Sc2RuFeO6 (Pmm2)

Sc2RuFeO6 was derived from Bi2RuFeO6 (Pmm2; itself made from BiFeO3 by substitution) by replacing Bi by Sc.

Method
The geometry is from PBE (VASP, 520 eV cutoff) under symmetry constraints.

Computing times, on virtual CPUs of a shared server
Method | k-points | One run
PBE (VASP) | 8×4×7 | 2.9 min on 12 CPUs
r2SCAN (VASP) | 8×4×7 | 8.6 min on 16 CPUs
One run is the wall time to compute the 10-atom cell from scratch, at fixed geometry with those k-points, plus any analysis of its bands, orbitals and charges, which differs between methods.

A machine-learned potential finds that this structure, once disturbed, distorts and gains at least 169 meV per atom. PBE often misses the gap of magnetic compounds like this one. The spins were started parallel, and another order may lie lower.

Structure
Orthorhombic, Pmm2 (No. 25), with a = 3.637 Å, b = 7.329 Å, c = 4.852 Å
O 1a (0, 0, 0.113), 2g (0, 0.245, 0.688), 1c (1/2, 0, 0.668), 1b (0, 1/2, 0.169), 1d (1/2, 1/2, 0.721)
Fe 1a (0, 0, 0.494)
Ru 1b (0, 1/2, 0.558)
Sc 2h (1/2, 0.228, 0.908)

Properties
Property | PBE

The machine-learned potential MACE-MPA-0 has no result, as it relaxes the crystal to another structure.